Trigonal Cr3C2 from first principles

The starting structure is a calculated one from the Alexandria database (agm005217812).

Method
Structure relaxed by PBEsol in the program VASP. Also run on that structure: the hybrid HSE06 (our DFT code). Relaxed separately: the machine-learned potential MACE-MPA-0.

Computing times, on virtual CPUs of a shared AMD EPYC server
Method | k-points | One run
PBEsol (VASP) | 8×8×8 | not given
r2SCAN (our DFT code) | 8×8×8 | 37 s on 1 CPU
HSE06 (our DFT code) | 8×8×8 | 86 s on 6 CPUs
MACE-MPA-0 | n/a | under 1 s on 1 CPU
PBEsol+DMFT (w2dynamics) | 8×8×8 | not given
One run is the wall time to compute the 10-atom cell from scratch, at fixed geometry with those k-points, plus any analysis of its bands, orbitals and charges, which differs between methods. DMFT's k-points and times are for primitive cells, which can have fewer atoms, and one run covers its bands and all the iterations of its loop.

The properties listed below are for a state with no moment on Cr. The formation energy's elemental references include diamond-cubic C. HSE06 tends to make a metal's bands too wide and its moments too large, so a GGA is often nearer to measurement. The density of states is a broadened average over interpolated bands, and can be 20% or more from the value at the Fermi level itself.

Structure
The crystal is trigonal (R-3c). Its primitive cell in POSCAR format:
Cr3C2
1.0
2.4154 1.3945 4.5312
-2.4154 1.3945 4.5312
0 -2.789 4.5312
C Cr
4 6
Direct
0.6564 0.6564 0.6564
0.3436 0.3436 0.3436
0.8436 0.8436 0.8436
0.1564 0.1564 0.1564
0.0663 0.4337 0.75
0.9337 0.5663 0.25
0.75 0.0663 0.4337
0.25 0.9337 0.5663
0.4337 0.75 0.0663
0.5663 0.25 0.9337

Stability
At 0 K, LDA in our DFT code finds it unstable, with imaginary vibration at the zone centre (down to 104i cm⁻¹).

Properties
Formation energy (eV/atom): PBEsol gives −0.107, MACE-MPA-0 gives −0.111
Volume per atom (Å³): PBEsol gives 9.16, MACE-MPA-0 gives 9.12
Bulk modulus (GPa): MACE-MPA-0 gives 294
Density of states at E_F (states/eV per atom): PBEsol gives 1.16, HSE06 gives 0.80
Shear modulus (GPa): MACE-MPA-0 gives 106

It has no band gap in PBEsol, and the states at the Fermi level are mainly Cr d. It has none in HSE06 either. r2SCAN in our DFT code disagrees on the formation energy, giving 0.076 eV/atom. Dynamical mean-field theory (PBEsol+DMFT in w2dynamics; U = 4.5 eV and J = 0.7 eV on Cr d) describes the paramagnet at 600 K. Such results depend on U and J. The paramagnet is a Fermi liquid. It has a mass enhancement of 1.4 and no large unscreened d moment.